Relaxed structures: Ti2Pt2Se7Te

One point defect at a time was put into Ti2Pt2Se7Te: Pt-on-Ti antisite (site 2 of 2); Se vacancy (site 6 of 7). The perfect cell has 24 atoms. Its lattice was held, and the atoms relaxed.

A neutral Pt-on-Ti antisite (site 2 of 2) in Ti2Pt2Se7Te (Pm), 24-atom cell, relaxed in r2SCAN+rVV10:
24
Lattice="-6.3778 3.6848 0.0009 6.3778 3.6848 -0.0009 0.0012 3.6848 -11.5344" pbc="T T T"
Pt 0.02 3.684 -11.472
Pt -3.215 5.527 -11.455
Pt 3.158 5.527 -11.462
Pt 0.02 7.37 -11.472
Se -2.114 7.372 -10.164
Se 4.264 7.367 -10.164
Se 1.041 5.527 -10.085
Se 1.042 9.212 -10.057
Se 2.132 3.65 -7.339
Se -0.977 5.527 -7.273
Se 2.132 7.404 -7.339
Se 5.229 5.527 -7.1
Ti 0.128 3.756 -5.826
Ti -3.193 5.527 -5.781
Pt 3.031 5.527 -5.821
Ti 0.128 7.298 -5.826
Se -2.144 3.619 -4.454
Se -2.144 7.436 -4.454
Se -5.23 5.527 -4.327
Se 0.992 5.527 -4.22
Te -1.083 5.527 -1.455
Te -1.072 1.842 -1.44
Se -4.253 3.685 -1.248
Se 2.125 3.685 -1.249

A neutral Pt-on-Ti antisite (site 2 of 2) in Ti2Pt2Se7Te (Pm), 24-atom cell, relaxed in rVV10:
24
Lattice="-6.4966 3.753 0.0031 6.4966 3.753 -0.0031 0.0052 3.753 -11.4193" pbc="T T T"
Pt 0.017 3.754 -11.36
Pt 0.017 7.505 -11.36
Pt -3.278 5.629 -11.336
Pt 3.214 5.629 -11.349
Se -2.154 7.512 -10.016
Se 4.343 7.5 -10.019
Se 1.059 5.629 -9.944
Se 1.056 9.382 -9.912
Se 2.176 3.694 -7.302
Se 2.176 7.565 -7.302
Se -0.975 5.629 -7.236
Se 5.36 5.629 -7.058
Ti 0.141 3.845 -5.773
Pt 3.094 5.629 -5.764
Ti 0.141 7.414 -5.773
Ti -3.285 5.629 -5.703
Se -2.158 3.705 -4.382
Se -2.158 7.554 -4.382
Se -5.319 5.629 -4.237
Se 1.005 5.629 -4.133
Te -1.105 1.876 -1.476
Te -1.114 5.629 -1.493
Se -4.337 3.753 -1.279
Se 2.159 3.753 -1.282

A neutral Se vacancy (site 6 of 7) in Ti2Pt2Se7Te (Pm), 24-atom cell, relaxed in r2SCAN+rVV10:
23
Lattice="-6.3778 3.6848 0.0009 6.3778 3.6848 -0.0009 0.0012 3.6848 -11.5344" pbc="T T T"
Pt 0.012 3.685 -11.438
Pt -3.222 5.547 -11.418
Pt 3.156 5.507 -11.418
Pt 0.044 7.37 -11.409
Se -2.095 7.37 -10.174
Se 4.217 7.37 -10.187
Se 1.07 5.539 -10.08
Se 1.07 9.2 -10.08
Se 2.145 3.685 -7.305
Se -1.066 5.536 -7.295
Se 5.312 5.518 -7.295
Se 2.127 7.37 -7.278
Ti 0.011 3.685 -5.832
Ti -3.191 5.53 -5.813
Ti 3.186 5.524 -5.814
Ti 0.012 7.37 -5.835
Se -2.114 3.685 -4.369
Se -5.313 5.535 -4.356
Se 1.065 5.519 -4.357
Se -2.128 7.37 -4.349
Te -1.065 1.852 -1.419
Te -1.065 5.518 -1.419
Se -4.271 3.685 -1.239

A neutral Se vacancy (site 6 of 7) in Ti2Pt2Se7Te (Pm), 24-atom cell, relaxed in rVV10:
23
Lattice="-6.4966 3.753 0.0031 6.4966 3.753 -0.0031 0.0052 3.753 -11.4193" pbc="T T T"
Pt 0.018 3.753 -11.337
Pt -3.279 5.647 -11.313
Pt 3.218 5.612 -11.316
Pt 0.051 7.506 -11.299
Se 4.3 7.506 -10.059
Se 1.096 5.641 -9.951
Se -2.132 7.506 -10.021
Se 1.096 9.371 -9.951
Se 2.191 3.753 -7.259
Se -1.09 5.639 -7.246
Se 5.407 5.62 -7.249
Se 2.169 7.506 -7.23
Ti 0.012 3.753 -5.765
Ti 0.028 7.506 -5.789
Ti -3.253 5.644 -5.739
Ti 3.244 5.615 -5.742
Se -2.15 3.753 -4.294
Se -5.413 5.637 -4.277
Se 1.084 5.622 -4.28
Se -2.167 7.506 -4.268
Te -1.085 1.89 -1.457
Te -1.085 5.616 -1.457
Se -4.347 3.753 -1.281
